HfTa2Se4 (C2/m)

This crystal was built from TiTa2Se4 (C2/m) by replacing Ti by Hf.

Method
VASP relaxed the cell in r2SCAN, with PBE PAW potentials (Se, Hf_pv, Ta_pv), a 500 eV cutoff, Gaussian smearing of 0.1 eV. That geometry also served for BEEF-vdW (VASP). A copy was also relaxed with PBEsol (VASP) and the machine-learned potential PET-OMat-S.

Computing times, on virtual CPUs of a shared AMD EPYC server
Method | k-points | One run
r2SCAN (VASP) | 12×7×12 | not given
r2SCAN (GPAW) | 12×7×12 | 18 min on 8 CPUs
PBEsol (VASP) | 12×7×12 | not given
BEEF-vdW (VASP) | 12×7×12 | not given
SCAN (VASP) | 12×7×12 | not given
HSE06 (VASP) | 7×4×7 | not given
PET-OMat-S | n/a | under 1 s on 1 CPU
One run is the wall time to compute the 7-atom cell from scratch, at fixed geometry with those k-points, plus any analysis of its bands, orbitals and charges, which differs between methods.

BEEF-vdW is a GGA with nonlocal correlation for dispersion forces, fitted with surface chemistry in mind. The density of states is a broadened average over interpolated bands, and can be 20% or more from the value at the Fermi level itself.

Structure
data_HfTa2Se4
_symmetry_space_group_name_H-M 'C2/m'
_symmetry_Int_Tables_number 12
_cell_length_a 14.297
_cell_length_b 3.489
_cell_length_c 6.375
_cell_angle_alpha 90
_cell_angle_beta 114.41
_cell_angle_gamma 90
loop_
_atom_site_label
_atom_site_fract_x
_atom_site_fract_y
_atom_site_fract_z
Hf1 0 0 0
Se1 0.1045 0 0.4538
Se2 0.36 0 0.0246
Ta1 0.2559 0 0.3308

Stability
At 0 K, PET-OMat-S finds no imaginary vibration in a supercell of 56 atoms.

Properties
Property | Method and value
Formation energy (eV/atom) | r2SCAN gives −0.994, PBEsol gives −0.902, PET-OMat-S gives −0.873
Volume per atom (Å³) | r2SCAN gives 20.68, PBEsol gives 19.92, PET-OMat-S gives 20.63
Bulk modulus (GPa) | PET-OMat-S gives 95
Density of states at E_F (states/eV per atom) | r2SCAN gives 0.46, PBEsol gives 0.65, BEEF-vdW gives 0.56

It has no band gap in r2SCAN, and the states at the Fermi level are mainly Hf d and Ta d.